Crystal record: Rh5NiAl6 (Immm)

The starting structure is a calculated one from the Alexandria database (agm006133259).

The geometry is from PBEsol (our DFT code, 420 eV cutoff) under symmetry constraints. Values from the hybrid HSE06 (our DFT code), the machine-learned potential PET-OMat-S and the hybrid HISS (our DFT code) follow a separate relaxation.

Computing times, on virtual CPUs of a shared AMD EPYC server
Method | k-points | One run
PBEsol (our DFT code) | 7×7×7 | 44 s on 1 CPU
r2SCAN (VASP) | 7×7×7 | not given
v2-sregTM (VASP) | 7×7×7 | not given
HSE06 (our DFT code) | 7×7×7 | 55 s on 8 CPUs
HISS (our DFT code) | 7×7×7 | 52 s on 8 CPUs
PET-OMat-S | n/a | under 1 s on 1 CPU
One run is the wall time to compute the 12-atom cell from scratch, at fixed geometry with those k-points, plus any analysis of its bands, orbitals and charges, which differs between methods.

The properties listed below are for a state with no moment on Ni. HSE06 tends to make a metal's bands too wide and its moments too large, so a GGA is often nearer to measurement. HISS tends to make a metal's bands too wide and its moments too large, so a GGA is often nearer to measurement. HISS is a doubly range-separated hybrid on PBE, with exact exchange only at middle range. The density of states is a broadened average over interpolated bands, and can be 20% or more from the value at the Fermi level itself. A review of the runs doubts the density of states from PBEsol (our DFT code), r2SCAN (VASP) and v2-sregTM (VASP), as the average over energy may be far from the value at the Fermi level itself, and can even change the other way.

The crystal is orthorhombic (Immm). Its primitive cell in POSCAR format:
Rh5NiAl6
1.0
-4.1941 0 0
0 5.8806 0
2.0971 -2.9403 -6.299
Al Ni Rh
6 1 5
Direct
0.5 0.7563 0
0.5 0.2437 0
0.8351 0.0821 0.6702
0.1649 0.9179 0.3298
0.8351 0.5881 0.6702
0.1649 0.4119 0.3298
0 0 0
0 0.5 0
0.6648 0.6648 0.3296
0.3352 0.3352 0.6704
0.3326 0.8326 0.6651
0.6674 0.1674 0.3349

Method | Formation energy (eV/atom) | Volume per atom (Å³) | Bulk modulus (GPa) | Density of states within 0.4 eV of E_F (states/eV per atom)
PBEsol | −0.997 | 12.95 | n/a | 0.40
HSE06 | −1.223 | 12.91 | n/a | 0.29
PET-OMat-S | −0.992 | 13.32 | 182 | n/a
HISS | n/a | 12.77 | n/a | 0.27

It has no band gap in PBEsol. It has none in HSE06 or HISS either.

At 0 K, PET-OMat-S finds no imaginary vibration in a supercell of 48 atoms.